Tetragonal BaSrNb2O6 from first principles

BaSrNb2O6 was modelled from BaSrV2O6 (P4/mmm; itself made from SrVO3 by substitution) by replacing V by Ta, then replacing Ta by Nb.

How was it computed?
VASP relaxed the cell in PBEsol, with PBE PAW potentials (O, Sr_sv, Nb_sv, Ba_sv), a 520 eV cutoff, Gaussian smearing of 0.1 eV. A copy was also relaxed with the machine-learned potential MACE-MPA-0 and LDA (Quantum ESPRESSO).

Computing times, on virtual CPUs of a shared server
Method | k-points | One run
PBEsol (VASP) | 8×8×4 | not given
LDA (Quantum ESPRESSO) | 8×8×4 | 2 min on 4 CPUs
rSCAN (VASP) | 8×8×4 | not given
MACE-MPA-0 | n/a | under 1 s on 1 CPU
One run is the wall time to compute the 10-atom cell from scratch, at fixed geometry with those k-points, plus any analysis of its bands, orbitals and charges, which differs between methods.

The density of states is a broadened average over interpolated bands, and can be 20% or more from the value at the Fermi level itself.

Where are the atoms?
The crystal is tetragonal, P4/mmm (No. 123), with a = 4.050 Å, c = 8.097 Å. Its sites are O 4i (0, 1/2, 0.243), 1c (1/2, 1/2, 0), 1d (1/2, 1/2, 1/2); Nb 2h (1/2, 1/2, 0.246); Sr 1a (0, 0, 0); Ba 1b (0, 0, 1/2).

What does the calculation predict?
Method | Formation energy (eV/atom) | Volume per atom (Å³) | Bulk modulus (GPa) | Density of states at E_F (states/eV per atom)
PBEsol | −2.976 | 13.28 | n/a | 0.25
MACE-MPA-0 | n/a | 13.93 | 163 | n/a
LDA | −3.257 | 12.96 | n/a | 0.24

It has no band gap in PBEsol, and the states at the Fermi level are mainly Nb d.

What is known of its stability?
At 0 K, MACE-MPA-0 finds it unstable, with imaginary vibration in a supercell of 40 atoms (down to 35i cm⁻¹).